Relaxed structures: In2Ga4P5As

In In2Ga4P5As, one In atom in 4 (next to 1 As and 3 P) was replaced by Sn, Hf or Hg. All runs used one cell of 24 atoms, in which the atoms and the lattice relaxed.

In2Ga4P5As (P1), relaxed in PBEsol (VASP):
24
Lattice="0.0017 3.9515 6.5341 -0.0007 3.9517 -6.5342 -10.3055 -1.9771 -0.0019" pbc="T T T"
P -2.447 3.951 -5.634
Ga -5.676 1.975 -3.268
Ga -2.337 3.951 -3.271
Ga -9.152 3.948 -3.211
P -7.971 1.973 -2.559
P -1.164 1.975 -2.571
P -1.164 5.926 -2.571
P -4.586 3.951 -2.404
Ga -4.585 0.002 0.008
In -7.892 1.975 -0.038
In -1.264 1.975 -0.047
Ga -4.584 3.953 0.008
In -7.891 5.927 -0.038
In -1.264 5.927 -0.047
As -9.192 0 0.909
P -5.566 1.977 0.875
As -9.191 3.951 0.909
P -2.446 3.951 0.901
P -5.566 5.929 0.875
Ga -5.674 1.975 3.267
Ga -9.151 3.948 3.323
Ga -2.335 3.951 3.263
P -7.97 1.973 3.976
P -4.584 3.951 4.131

Sn substituting for In (next to 1 As and 3 P) in In2Ga4P5As (P1), 1 in 4, relaxed in PBEsol (VASP):
24
Lattice="0.0108 4.0163 6.51 -0.0122 4.0155 -6.5096 -10.2545 -2.0061 -0.0183" pbc="T T T"
P -2.443 3.997 -5.619
Ga -5.645 2.015 -3.266
Ga -9.115 4.017 -3.197
Ga -2.342 4.028 -3.222
P -7.954 2.018 -2.582
P -1.19 2.006 -2.567
P -1.181 6.025 -2.59
P -4.596 4.014 -2.414
In -7.856 2.046 -0.066
In -7.827 5.988 -0.054
In -1.235 6.03 -0.074
Ga -4.587 0.018 -0.029
Sn -1.259 2.007 -0.015
Ga -4.587 4.003 -0.015
As -9.094 -0.005 0.878
P -5.53 2.005 0.858
As -9.137 4.021 0.927
P -2.425 4.038 0.888
P -5.488 6.032 0.854
Ga -5.64 2.003 3.253
Ga -2.331 4.004 3.283
Ga -9.083 4.013 3.353
P -7.944 1.996 3.938
P -4.589 4.02 4.086

Hf substituting for In (next to 1 As and 3 P) in In2Ga4P5As (P1), 1 in 4, relaxed in PBEsol (VASP):
24
Lattice="0.0132 3.9698 6.5136 -0.0182 3.9694 -6.5133 -10.3137 -1.9783 -0.0248" pbc="T T T"
Ga -5.677 1.989 -3.266
Ga -9.172 3.977 -3.163
Ga -2.363 4.014 -3.234
P -1.183 1.988 -2.663
P -7.976 1.983 -2.585
P -1.18 5.956 -2.52
P -4.617 3.979 -2.412
Hf -1.237 1.986 -0.151
In -7.892 1.983 -0.067
Ga -4.589 0.013 -0.017
Ga -4.607 3.955 -0.008
In -7.88 5.975 -0.045
In -1.299 5.952 0.018
As -9.26 0.011 0.907
P -2.427 0.096 0.896
P -5.572 1.973 0.863
P -2.44 3.872 0.895
As -9.185 3.977 0.874
P -5.54 5.963 0.852
Ga -5.677 1.986 3.253
Ga -2.346 3.929 3.277
Ga -9.126 3.975 3.29
P -7.971 2.001 3.95
P -4.603 3.967 4.094

Hg substituting for In (next to 1 As and 3 P) in In2Ga4P5As (P1), 1 in 4, relaxed in PBEsol (VASP):
24
Lattice="-0.0054 3.8887 6.5771 0.0065 3.8883 -6.5769 -10.334 -1.9456 0.0094" pbc="T T T"
P -2.446 3.912 -5.651
Ga -5.677 1.943 -3.266
Ga -2.333 3.879 -3.301
Ga -9.169 3.886 -3.217
P -7.973 1.933 -2.557
P -1.144 1.943 -2.618
P -1.153 5.831 -2.573
P -4.574 3.888 -2.394
Hg -1.325 1.946 -0.174
In -1.274 5.829 -0.051
Ga -4.578 -0.003 0.023
In -7.895 1.895 -0.037
Ga -4.59 3.893 0.018
In -7.907 5.881 -0.039
P -5.585 1.943 0.912
As -9.22 3.885 0.917
P -2.462 3.862 0.925
P -5.597 5.836 0.913
As -9.323 0.003 0.951
Ga -5.681 1.945 3.31
Ga -9.191 3.886 3.338
Ga -2.339 3.896 3.275
P -7.978 1.951 4.018
P -4.577 3.889 4.185
